Relaxed structures: BaHfSe3

In BaHfSe3, every Ba atom was replaced by Ca, Sr or Pb. Each began in the structure of BaHfSe3, and the atoms and the lattice relaxed within its symmetry.

BaHfSe3 (P-1), relaxed in PBEsol (our DFT code):
{"group": "P-1", "cell": {"a": 6.412, "b": 7.076, "c": 7.079, "alpha": 60.13, "beta": 81.58, "gamma": 80.55}, "sites": [["Ba", "2i", 0.2321, 0.3304, 0.3404], ["Hf", "1a", 0, 0, 0], ["Hf", "1d", 0.5, 0, 0], ["Se", "2i", 0.2124, 0.3457, 0.849], ["Se", "2i", 0.227, 0.8136, 0.3463], ["Se", "2i", 0.3089, 0.8393, 0.8106]]}

BaHfSe3 (P-1), relaxed in r2SCAN (our DFT code):
{"group": "P-1", "cell": {"a": 6.522, "b": 7.239, "c": 7.241, "alpha": 60.28, "beta": 80.16, "gamma": 89.27}, "sites": [["Ba", "2i", 0.2285, 0.6631, 0.6665], ["Hf", "1a", 0, 0, 0], ["Hf", "1d", 0.5, 0, 0], ["Se", "2i", 0.2106, 0.1368, 0.2006], ["Se", "2i", 0.2257, 0.6624, 0.1428], ["Se", "2i", 0.3123, 0.1955, 0.6587]]}

BaHfSe3 (P-1), relaxed in optPBE-vdW (VASP):
{"group": "P-1", "cell": {"a": 6.527, "b": 7.257, "c": 7.262, "alpha": 60.22, "beta": 89.12, "gamma": 80.44}, "sites": [["Ba", "2i", 0.2309, 0.6681, 0.6617], ["Hf", "1a", 0, 0, 0], ["Hf", "1d", 0.5, 0, 0], ["Se", "2i", 0.2113, 0.2028, 0.1373], ["Se", "2i", 0.2278, 0.1439, 0.6593], ["Se", "2i", 0.3098, 0.6559, 0.197]]}

CaHfSe3 (P-1), relaxed in PBEsol (our DFT code):
{"group": "P-1", "cell": {"a": 6.392, "b": 6.768, "c": 6.905, "alpha": 116.15, "beta": 104.27, "gamma": 90.27}, "sites": [["Ca", "2i", 0.1965, 0.6644, 0.3513], ["Hf", "1a", 0, 0, 0], ["Hf", "1d", 0.5, 0, 0], ["Se", "2i", 0.1872, 0.0876, 0.7403], ["Se", "2i", 0.222, 0.6533, 0.9241], ["Se", "2i", 0.3426, 0.241, 0.3456]]}

CaHfSe3 (P-1), relaxed in r2SCAN (our DFT code):
{"group": "P-1", "cell": {"a": 6.494, "b": 6.871, "c": 7.104, "alpha": 116.23, "beta": 104.74, "gamma": 90.04}, "sites": [["Ca", "2i", 0.1934, 0.6649, 0.3478], ["Hf", "1a", 0, 0, 0], ["Hf", "1d", 0.5, 0, 0], ["Se", "2i", 0.1839, 0.075, 0.7399], ["Se", "2i", 0.2226, 0.66, 0.935], ["Se", "2i", 0.3435, 0.2436, 0.3336]]}

CaHfSe3 (P-1), relaxed in optPBE-vdW (VASP):
{"group": "P-1", "cell": {"a": 6.508, "b": 6.919, "c": 7.063, "alpha": 116.5, "beta": 104.17, "gamma": 90.01}, "sites": [["Ca", "2i", 0.1951, 0.6622, 0.3482], ["Hf", "1a", 0, 0, 0], ["Hf", "1d", 0.5, 0, 0], ["Se", "2i", 0.1875, 0.0795, 0.7394], ["Se", "2i", 0.2235, 0.6572, 0.93], ["Se", "2i", 0.3406, 0.2432, 0.3406]]}

SrHfSe3 (P-1), relaxed in PBEsol (our DFT code):
{"group": "P-1", "cell": {"a": 6.423, "b": 6.956, "c": 6.961, "alpha": 62.77, "beta": 89.97, "gamma": 77.57}, "sites": [["Hf", "1a", 0, 0, 0], ["Hf", "1d", 0.5, 0, 0], ["Se", "2i", 0.1978, 0.2396, 0.1077], ["Se", "2i", 0.2232, 0.1038, 0.6576], ["Se", "2i", 0.3295, 0.653, 0.2221], ["Sr", "2i", 0.2069, 0.6493, 0.6648]]}

SrHfSe3 (P-1), relaxed in r2SCAN (our DFT code):
{"group": "P-1", "cell": {"a": 6.526, "b": 7.072, "c": 7.138, "alpha": 116.83, "beta": 103.06, "gamma": 90.16}, "sites": [["Hf", "1a", 0, 0, 0], ["Hf", "1d", 0.5, 0, 0], ["Se", "2i", 0.1946, 0.0971, 0.7593], ["Se", "2i", 0.2215, 0.6649, 0.9085], ["Se", "2i", 0.3335, 0.2241, 0.3361], ["Sr", "2i", 0.2043, 0.6672, 0.3509]]}

SrHfSe3 (P-1), relaxed in optPBE-vdW (VASP):
{"group": "P-1", "cell": {"a": 6.54, "b": 7.114, "c": 7.121, "alpha": 62.85, "beta": 77.41, "gamma": 89.94}, "sites": [["Hf", "1a", 0, 0, 0], ["Hf", "1d", 0.5, 0, 0], ["Se", "2i", 0.197, 0.1007, 0.2407], ["Se", "2i", 0.2236, 0.6618, 0.0961], ["Se", "2i", 0.3301, 0.2239, 0.6583], ["Sr", "2i", 0.2062, 0.6646, 0.6498]]}

PbHfSe3 (P-1), relaxed in optPBE-vdW (VASP):
{"group": "P-1", "cell": {"a": 6.544, "b": 7.064, "c": 7.133, "alpha": 115.49, "beta": 102.28, "gamma": 90.8}, "sites": [["Hf", "1a", 0, 0, 0], ["Hf", "1d", 0.5, 0, 0], ["Pb", "2i", 0.1938, 0.6529, 0.3441], ["Se", "2i", 0.1981, 0.0808, 0.7451], ["Se", "2i", 0.2262, 0.6651, 0.9347], ["Se", "2i", 0.3302, 0.2328, 0.3305]]}

SrHfSe3 (P-1), held on the lattice of BaHfSe3, relaxed in HSE06 (our DFT code):
{"group": "P-1", "cell": {"a": 6.536, "b": 7.24, "c": 7.244, "alpha": 60.63, "beta": 79.92, "gamma": 89.59}, "sites": [["Hf", "1a", 0, 0, 0], ["Hf", "1d", 0.5, 0, 0], ["Se", "2i", 0.2037, 0.0885, 0.2404], ["Se", "2i", 0.228, 0.6692, 0.0888], ["Se", "2i", 0.3177, 0.2355, 0.6661], ["Sr", "2i", 0.2016, 0.661, 0.6603]]}

SrHfSe3 (P-1), held on the lattice of BaHfSe3, relaxed in PBEsol (our DFT code):
{"group": "P-1", "cell": {"a": 6.412, "b": 7.076, "c": 7.079, "alpha": 60.14, "beta": 81.58, "gamma": 80.56}, "sites": [["Hf", "1a", 0, 0, 0], ["Hf", "1d", 0.5, 0, 0], ["Se", "2i", 0.2061, 0.3394, 0.8958], ["Se", "2i", 0.2321, 0.7639, 0.3417], ["Se", "2i", 0.3127, 0.8851, 0.7675], ["Sr", "2i", 0.2102, 0.3218, 0.34]]}

SrHfSe3 (P-1), held on the lattice of BaHfSe3, relaxed in r2SCAN (our DFT code):
{"group": "P-1", "cell": {"a": 6.521, "b": 7.239, "c": 7.24, "alpha": 60.29, "beta": 80.2, "gamma": 89.33}, "sites": [["Hf", "1a", 0, 0, 0], ["Hf", "1d", 0.5, 0, 0], ["Se", "2i", 0.2044, 0.0917, 0.238], ["Se", "2i", 0.2296, 0.6675, 0.0926], ["Se", "2i", 0.3156, 0.2346, 0.6637], ["Sr", "2i", 0.2038, 0.6609, 0.6611]]}

SrHfSe3 (P-1), held on the lattice of BaHfSe3, relaxed in optPBE-vdW (VASP):
{"group": "P-1", "cell": {"a": 6.527, "b": 7.256, "c": 7.262, "alpha": 60.22, "beta": 89.11, "gamma": 80.43}, "sites": [["Hf", "1a", 0, 0, 0], ["Hf", "1d", 0.5, 0, 0], ["Se", "2i", 0.2056, 0.2383, 0.0947], ["Se", "2i", 0.2319, 0.0952, 0.6641], ["Se", "2i", 0.3133, 0.6596, 0.2344], ["Sr", "2i", 0.2078, 0.6616, 0.6603]]}
